Relaxed structures: Hf2TiVO8

Shear strain was applied to Hf2TiVO8 between [001] and [010]. The strain is the decrease of the right angle between them, in hundredths of a radian. Indices refer to the conventional cell of the ordered crystal (P2/m). Only the atoms relaxed in the strained cells.

Hf2TiVO8 (P2/m), +1.5% shear strain between [001] and [010], spin-polarized, relaxed in PBE (VASP):
{"group": "P-1", "cell": {"a": 3.124, "b": 4.705, "c": 9.413, "alpha": 89.33, "beta": 89.14, "gamma": 89.99}, "sites": [["Hf", "2i", 0.4998, 0.0019, 0.2534], ["O", "2i", 0.0022, 0.2125, 0.6446], ["O", "2i", 0.0029, 0.1997, 0.1495], ["O", "2i", 0.4976, 0.6879, 0.5921], ["O", "2i", 0.4984, 0.6861, 0.0949], ["Ti", "1c", 0, 0.5, 0], ["V", "1g", 0, 0.5, 0.5]]}

Hf2TiVO8 (P2/m), +3% shear strain between [001] and [010], spin-polarized, relaxed in PBE (VASP):
{"group": "P-1", "cell": {"a": 3.124, "b": 4.705, "c": 9.414, "alpha": 89.33, "beta": 88.28, "gamma": 89.98}, "sites": [["Hf", "2i", 0.4996, 0.0019, 0.2534], ["O", "2i", 0.0044, 0.2124, 0.6445], ["O", "2i", 0.0058, 0.1996, 0.1494], ["O", "2i", 0.4952, 0.6878, 0.5922], ["O", "2i", 0.4968, 0.6859, 0.095], ["Ti", "1c", 0, 0.5, 0], ["V", "1g", 0, 0.5, 0.5]]}

Hf2TiVO8 (P2/m), +4.5% shear strain between [001] and [010], spin-polarized, relaxed in PBE (VASP):
{"group": "P-1", "cell": {"a": 3.124, "b": 4.705, "c": 9.415, "alpha": 89.33, "beta": 87.42, "gamma": 89.97}, "sites": [["Hf", "2i", 0.4994, 0.002, 0.2534], ["O", "2i", 0.0065, 0.2121, 0.6443], ["O", "2i", 0.0087, 0.1993, 0.1492], ["O", "2i", 0.4929, 0.6876, 0.5923], ["O", "2i", 0.4952, 0.6856, 0.0953], ["Ti", "1c", 0, 0.5, 0], ["V", "1g", 0, 0.5, 0.5]]}
